Crystal record: Nb3TeBr7 (P3m1)

Nb3TeBr7 was modelled from Nb3TeI7 (P3m1) by replacing I by Br.

How was it computed?
VASP relaxed the cell in r2SCAN+D3(BJ), with PBE PAW potentials (Br, Nb_sv, Te), a 450 eV cutoff, Gaussian smearing of 0.02 eV. That geometry also served for the hybrid HSE06+D3(BJ) (VASP). A copy was also relaxed with rev-vdW-DF2 (VASP) and the machine-learned potential SevenNet-l3i5+D3(BJ).

Computing times, on virtual CPUs of a shared Intel Xeon server
Method | k-points | One run
r2SCAN+D3(BJ) (VASP) | 4×4×4 | not given
r2SCAN+D3(BJ) (GPAW) | 4×4×4 | 22 min on 8 CPUs
rev-vdW-DF2 (VASP) | 4×4×4 | not given
r2SCAN+rVV10 (VASP) | 4×4×4 | not given
TASK (VASP) | 4×4×4 | not given
RS-DDH (VASP) | 2×2×2 | not given
HSE06+D3(BJ) (VASP) | 2×2×2 | not given
SevenNet-l3i5+D3(BJ) | n/a | under 1 s on 1 CPU
One run is the wall time to compute the 11-atom cell from scratch, at fixed geometry with those k-points, plus any analysis of its bands, orbitals and charges, which differs between methods. One run of RS-DDH (VASP) leaves out the run for its permittivity.

Spin-orbit coupling is left out of the properties listed below, though the crystal holds Te. The formation energy's elemental references include the Br2 molecule.

What does the calculation predict?
Property | r2SCAN+D3(BJ) | HSE06+D3(BJ) | rev-vdW-DF2 | SevenNet-l3i5+D3(BJ)
Band gap (eV) | 0.87 | 1.53 | 0.66 | n/a
Formation energy (eV/atom) | −1.247 | n/a | −1.144 | −1.064
Volume per atom (Å³) | 27.22 | n/a | 27.00 | 27.03
Bulk modulus (GPa) | n/a | n/a | n/a | 25
Harmonic-mean hole mass (m_e) | 3.74 | n/a | 4.39 | n/a

In r2SCAN+D3(BJ) the gap is direct; the valence edge is mainly Nb d; the conduction edge is mainly Nb d.

What is known of its stability?
At 0 K, SevenNet-l3i5+D3(BJ) finds no imaginary vibration in a supercell of 22 atoms.

Where are the atoms?
{"space_group": "P3m1 (No. 156)", "abc_angstrom": [7.184, 7.184, 6.699], "angles": [90, 90, 120], "sites": [["Nb", "3d", 0.1366, 0.2732, 0.9983], ["Te", "1a", 0, 0, 0.3102], ["Br", "1b", 0.3333, 0.6667, 0.783], ["Br", "3d", 0.5005, 0.001, 0.2099], ["Br", "3d", 0.338, 0.169, 0.7482]]}